Tetragonal TiNb5CN5 from first principles

TiNb5CN5 was modelled from ZrNb5CN5 (P4mm; itself made from NbN by substitution) by replacing Zr by Ti.

Structure relaxed by PBEsol in the program VASP. Relaxed separately: the machine-learned potential PET-OMat-S.

Computing times, on virtual CPUs of a shared server
Method | k-points | One run
PBEsol (VASP) | 10×10×3 | 3.2 min on 2 CPUs
PET-OMat-S | n/a | under 1 s on 1 CPU
One run is the wall time to compute the 12-atom cell from scratch, at fixed geometry with those k-points, plus any analysis of its bands, orbitals and charges, which differs between methods.

A machine-learned potential finds that this structure, once disturbed, distorts and gains at least 10 meV per atom. The density of states is a broadened average over interpolated bands, and can be 20% or more from the value at the Fermi level itself. The formation energy's elemental references include diamond-cubic C.

Property | Method and value
Formation energy (eV/atom) | PBEsol gives −1.243, PET-OMat-S gives −1.012
Volume per atom (Å³) | PBEsol gives 10.41, PET-OMat-S gives 10.95
Bulk modulus (GPa) | PET-OMat-S gives 279
Density of states within 0.4 eV of E_F (states/eV per atom) | PBEsol gives 0.47

It has no band gap in PBEsol, and the states at the Fermi level are mainly Nb d and Ti d.

At 0 K, PET-OMat-S finds it unstable, with imaginary vibration in a supercell of 48 atoms (down to 131i cm⁻¹).

data_TiNb5CN5
_symmetry_space_group_name_H-M 'P4mm'
_symmetry_Int_Tables_number 99
_cell_length_a 3.085
_cell_length_b 3.085
_cell_length_c 13.122
_cell_angle_alpha 90
_cell_angle_beta 90
_cell_angle_gamma 90
loop_
_atom_site_label
_atom_site_fract_x
_atom_site_fract_y
_atom_site_fract_z
C1 0.5 0.5 0.1698
N1 0 0 0.9974
N2 0 0 0.3368
N3 0.5 0.5 0.5015
N4 0 0 0.659
N5 0.5 0.5 0.8358
Ti1 0 0 0.4984
Nb1 0 0 0.1682
Nb2 0.5 0.5 0.3358
Nb3 0.5 0.5 0.6661
Nb4 0 0 0.8253
Nb5 0.5 0.5 0.0058